Computed properties of Ir3NiSi4 (Pm)

This crystal was modelled from Pt3NiSi4 (Pm; itself made from PtSi by substitution) by replacing Pt by Ir.

Structure relaxed by PBEsol in the program VASP. Relaxed separately: the machine-learned potential SevenNet-0.

Computing times, on virtual CPUs of a shared server
Method | k-points | One run
PBEsol (VASP) | 7×11×7 | 5.4 min on 1 CPU
SCAN (VASP) | 7×11×7 | 4.9 min on 8 CPUs
SevenNet-0 | n/a | under 1 s on 1 CPU
One run is the wall time to compute the 8-atom cell from scratch, at fixed geometry with those k-points, plus any analysis of its bands, orbitals and charges, which differs between methods.

The density of states is a broadened average over interpolated bands, and can be 20% or more from the value at the Fermi level itself. The properties listed below are for a state with no moment on Ni.

The crystal is monoclinic (Pm). Its primitive cell in JSON:
{"lattice_angstrom": [[5.38, 0.0, 0.0071], [0.0, 3.3577, 0.0], [0.0087, 0.0, 6.0602]], "species": ["Si", "Si", "Si", "Si", "Ni", "Ir", "Ir", "Ir"], "fractional": [[0.6806, 0.0, 0.0721], [0.3175, 0.5, 0.9323], [0.1795, 0.0, 0.4208], [0.8193, 0.5, 0.5706], [0.997, 0.5, 0.2042], [0.5038, 0.0, 0.698], [0.4971, 0.5, 0.2975], [0.0052, 0.0, 0.8044]]}

Formation energy (eV/atom): PBEsol gives −0.709, SevenNet-0 gives −0.682
Volume per atom (Å³): PBEsol gives 13.68, SevenNet-0 gives 13.87
Bulk modulus (GPa): SevenNet-0 gives 170
Density of states at E_F (states/eV per atom): PBEsol gives 0.25

It has no band gap in PBEsol, and the states at the Fermi level are mainly Ir d.

At 0 K, SevenNet-0 finds no imaginary vibration in a supercell of 32 atoms.